Relaxed structures: PtAl

Films of PtAl with (110) faces were cut to different thicknesses. Each has the bulk's composition, and bare surfaces. The in-plane lattice was held at the bulk's, and all atoms relaxed.

The (110) surface of PtAl (Pm-3m), 4.3 Å film, relaxed in PBEsol (Quantum ESPRESSO):
4
Lattice="3.0575 0 0 0 4.3239 0 0 0 15.167" pbc="T T F"
Al 1.529 0 6.505
Pt 0 2.162 6.558
Pt 0 0 8.609
Al 1.529 2.162 8.662

The (110) surface of PtAl (Pm-3m), 8.7 Å film, relaxed in PBEsol (Quantum ESPRESSO):
8
Lattice="3.0575 0 0 0 4.3239 0 0 0 19.5011" pbc="T T F"
Al 1.529 0 6.463
Pt 0 2.162 6.643
Al 1.529 2.162 8.632
Pt 0 0 8.749
Pt 0 2.162 10.752
Al 1.529 0 10.869
Pt 0 0 12.858
Al 1.529 2.162 13.038

The (110) surface of PtAl (Pm-3m), 13.0 Å film, relaxed in PBEsol (Quantum ESPRESSO):
12
Lattice="3.0575 0 0 0 4.3239 0 0 0 23.8352" pbc="T T F"
Al 1.529 0 6.458
Pt 0 2.162 6.63
Al 1.529 2.162 8.635
Pt 0 0 8.73
Pt 0 2.162 10.786
Al 1.529 0 10.868
Pt 0 0 13.049
Al 1.529 2.162 12.968
Pt 0 2.162 15.105
Al 1.529 0 15.2
Pt 0 0 17.205
Al 1.529 2.162 17.377

The (110) surface of PtAl (Pm-3m), 17.3 Å film, relaxed in PBEsol (Quantum ESPRESSO):
16
Lattice="3.0575 0 0 0 4.3239 0 0 0 28.1693" pbc="T T F"
Al 1.529 0 6.466
Pt 0 2.162 6.638
Al 1.529 2.162 8.641
Pt 0 0 8.743
Pt 0 2.162 10.8
Al 1.529 0 10.856
Pt 0 0 12.985
Al 1.529 2.162 13.001
Al 1.529 0 15.169
Pt 0 2.162 15.184
Al 1.529 2.162 17.314
Pt 0 0 17.369
Pt 0 2.162 19.426
Al 1.529 0 19.528
Pt 0 0 21.532
Al 1.529 2.162 21.703
